YInSSe2 (R3m)

This crystal was modelled from YBiSSe2 (R3m; itself made from Bi2Se3 by substitution) by replacing Bi by In.

PBE+D3(BJ): plane-wave DFT (VASP), gave the structure
HSE06@PBE: hybrid DFT (GPAW), at the PBE+D3(BJ) geometry
MS2: meta-GGA DFT (GPAW), at the PBE+D3(BJ) geometry

Computing times, on virtual CPUs of a shared server
Method | k-points | One run
PBE+D3(BJ) (VASP) | 8×8×8 | not given
MS2 (GPAW) | 8×8×8 | 26 min on 2 CPUs
HSE06@PBE (GPAW) | 4×4×4 | 10 min on 2 CPUs
One run is the wall time to compute the 5-atom cell from scratch, at fixed geometry with those k-points, plus any analysis of its bands, orbitals and charges, which differs between methods.

The formation energy's elemental references include the S8 molecule. In PBE+D3(BJ), the valence edge lies off the points of symmetry and was only roughly located, which at times puts the hole mass 10% or more off.

The crystal is trigonal (R3m). Its primitive cell in POSCAR format:
YInSSe2
1.0
2.0002 3.4645 0
-2.0002 3.4645 0
0 -2.3096 9.2113
S Se Y In
1 2 1 1
Direct
0.2197 0.2197 0.659
0.9995 0.9995 0.9984
0.7819 0.7819 0.3458
0.5978 0.5978 0.7933
0.4012 0.4012 0.2035

Y has 3 S at 2.62 and 3 Se at 2.98 Å; In has 6 Se at 2.66 to 2.98 Å.

Property | Method and value
Band gap (eV) | PBE+D3(BJ) gives 1.33, HSE06@PBE gives 2.04, MS2 gives 1.60
Formation energy (eV/atom) | PBE+D3(BJ) gives −1.256
Volume per atom (Å³) | PBE+D3(BJ) gives 25.53
Harmonic-mean electron mass (m_e) | PBE+D3(BJ) gives 0.606
Harmonic-mean hole mass (m_e) | PBE+D3(BJ) gives 0.63

In PBE+D3(BJ) the gap is indirect; the valence edge is mainly Se p and S p; the conduction edge is mainly In s and Se p.